Relaxed structures: MgPbSe2

In MgPbSe2, every Pb atom was replaced by Cd, Sn or Hg. Each began in the structure of MgPbSe2, and the atoms and the lattice relaxed within its symmetry.

MgPbSe2 (C2/m), relaxed in r2SCAN (VASP):
{"group": "C2/m", "cell": {"a": 13.63, "b": 4.105, "c": 7.295, "beta": 100.75}, "sites": [["Mg", "4i", 0.1246, 0, 0.3818], ["Pb", "4i", 0.1311, 0.5, 0.8739], ["Se", "2a", 0, 0, 0], ["Se", "2d", 0, 0.5, 0.5], ["Se", "4i", 0.2384, 0.5, 0.2869]]}

MgPbSe2 (C2/m), relaxed in PBEsol (ABINIT):
{"group": "C2/m", "cell": {"a": 13.548, "b": 4.083, "c": 7.194, "beta": 100.59}, "sites": [["Mg", "4i", 0.1211, 0, 0.3775], ["Pb", "4i", 0.1328, 0.5, 0.875], ["Se", "2a", 0, 0, 0], ["Se", "2d", 0, 0.5, 0.5], ["Se", "4i", 0.2393, 0.5, 0.2872]]}

MgPbSe2 (C2/m), relaxed in LDA (SIESTA):
{"group": "C2/m", "cell": {"a": 13.519, "b": 4.078, "c": 7.168, "beta": 100.55}, "sites": [["Mg", "4i", 0.1204, 0, 0.3763], ["Pb", "4i", 0.1332, 0.5, 0.8749], ["Se", "2a", 0, 0, 0], ["Se", "2d", 0, 0.5, 0.5], ["Se", "4i", 0.2395, 0.5, 0.2872]]}

MgCdSe2 (C2/m), relaxed in r2SCAN (VASP):
{"group": "C2/m", "cell": {"a": 13.104, "b": 3.948, "c": 6.849, "beta": 100.01}, "sites": [["Cd", "4i", 0.1284, 0.5, 0.8759], ["Mg", "4i", 0.1217, 0, 0.3743], ["Se", "2a", 0, 0, 0], ["Se", "2d", 0, 0.5, 0.5], ["Se", "4i", 0.2465, 0.5, 0.2621]]}

MgCdSe2 (C2/m), relaxed in PBEsol (ABINIT):
{"group": "C2/m", "cell": {"a": 13.017, "b": 3.924, "c": 6.797, "beta": 99.93}, "sites": [["Cd", "4i", 0.128, 0.5, 0.8758], ["Mg", "4i", 0.1219, 0, 0.374], ["Se", "2a", 0, 0, 0], ["Se", "2d", 0, 0.5, 0.5], ["Se", "4i", 0.2474, 0.5, 0.2598]]}

MgCdSe2 (C2/m), relaxed in LDA (SIESTA):
{"group": "C2/m", "cell": {"a": 12.972, "b": 3.911, "c": 6.771, "beta": 99.94}, "sites": [["Cd", "4i", 0.1282, 0.5, 0.8761], ["Mg", "4i", 0.1217, 0, 0.3735], ["Se", "2a", 0, 0, 0], ["Se", "2d", 0, 0.5, 0.5], ["Se", "4i", 0.2477, 0.5, 0.2591]]}

MgSnSe2 (C2/m), relaxed in r2SCAN (VASP):
{"group": "C2/m", "cell": {"a": 13.477, "b": 4.066, "c": 7.171, "beta": 100.55}, "sites": [["Mg", "4i", 0.1248, 0, 0.3803], ["Se", "2a", 0, 0, 0], ["Se", "2d", 0, 0.5, 0.5], ["Se", "4i", 0.2408, 0.5, 0.2803], ["Sn", "4i", 0.1289, 0.5, 0.8735]]}

MgSnSe2 (C2/m), relaxed in PBEsol (ABINIT):
{"group": "C2/m", "cell": {"a": 13.391, "b": 4.044, "c": 7.084, "beta": 100.38}, "sites": [["Mg", "4i", 0.1222, 0, 0.3774], ["Se", "2a", 0, 0, 0], ["Se", "2d", 0, 0.5, 0.5], ["Se", "4i", 0.2416, 0.5, 0.2794], ["Sn", "4i", 0.1303, 0.5, 0.8744]]}

MgSnSe2 (C2/m), relaxed in LDA (SIESTA):
{"group": "C2/m", "cell": {"a": 13.393, "b": 4.046, "c": 7.073, "beta": 100.36}, "sites": [["Mg", "4i", 0.1214, 0, 0.3761], ["Se", "2a", 0, 0, 0], ["Se", "2d", 0, 0.5, 0.5], ["Se", "4i", 0.2415, 0.5, 0.2806], ["Sn", "4i", 0.1308, 0.5, 0.8744]]}

MgHgSe2 (C2/m), unstable to distortion according to a learned potential, relaxed in r2SCAN (VASP):
{"group": "C2/m", "cell": {"a": 13.215, "b": 3.959, "c": 6.932, "beta": 99.76}, "sites": [["Hg", "4i", 0.1283, 0.5, 0.8754], ["Mg", "4i", 0.1214, 0, 0.3761], ["Se", "2a", 0, 0, 0], ["Se", "2d", 0, 0.5, 0.5], ["Se", "4i", 0.2453, 0.5, 0.2693]]}

MgHgSe2 (C2/m), unstable to distortion according to a learned potential, relaxed in PBEsol (ABINIT):
{"group": "C2/m", "cell": {"a": 13.131, "b": 3.932, "c": 6.861, "beta": 99.6}, "sites": [["Hg", "4i", 0.1278, 0.5, 0.8751], ["Mg", "4i", 0.121, 0, 0.3751], ["Se", "2a", 0, 0, 0], ["Se", "2d", 0, 0.5, 0.5], ["Se", "4i", 0.2468, 0.5, 0.2678]]}

MgHgSe2 (C2/m), unstable to distortion according to a learned potential, relaxed in LDA (SIESTA):
{"group": "C2/m", "cell": {"a": 13.101, "b": 3.927, "c": 6.833, "beta": 99.81}, "sites": [["Hg", "4i", 0.1285, 0.5, 0.8757], ["Mg", "4i", 0.121, 0, 0.3745], ["Se", "2a", 0, 0, 0], ["Se", "2d", 0, 0.5, 0.5], ["Se", "4i", 0.2465, 0.5, 0.2656]]}

MgCdSe2 (C2/m), held on the lattice of MgPbSe2, relaxed in r2SCAN (VASP):
{"group": "C2/m", "cell": {"a": 13.629, "b": 4.106, "c": 7.298, "beta": 100.75}, "sites": [["Cd", "4i", 0.1264, 0.5, 0.875], ["Mg", "4i", 0.1238, 0, 0.3757], ["Se", "2a", 0, 0, 0], ["Se", "2d", 0, 0.5, 0.5], ["Se", "4i", 0.2471, 0.5, 0.2587]]}

MgCdSe2 (C2/m), held on the lattice of MgPbSe2, relaxed in PBEsol (ABINIT):
{"group": "C2/m", "cell": {"a": 13.545, "b": 4.084, "c": 7.194, "beta": 100.58}, "sites": [["Cd", "4i", 0.1265, 0.5, 0.8753], ["Mg", "4i", 0.1234, 0, 0.374], ["Se", "2a", 0, 0, 0], ["Se", "2d", 0, 0.5, 0.5], ["Se", "4i", 0.2481, 0.5, 0.2554]]}

MgCdSe2 (C2/m), held on the lattice of MgPbSe2, relaxed in LDA (SIESTA):
{"group": "C2/m", "cell": {"a": 13.517, "b": 4.079, "c": 7.168, "beta": 100.55}, "sites": [["Cd", "4i", 0.1272, 0.5, 0.8763], ["Mg", "4i", 0.1225, 0, 0.3732], ["Se", "2a", 0, 0, 0], ["Se", "2d", 0, 0.5, 0.5], ["Se", "4i", 0.2486, 0.5, 0.2538]]}
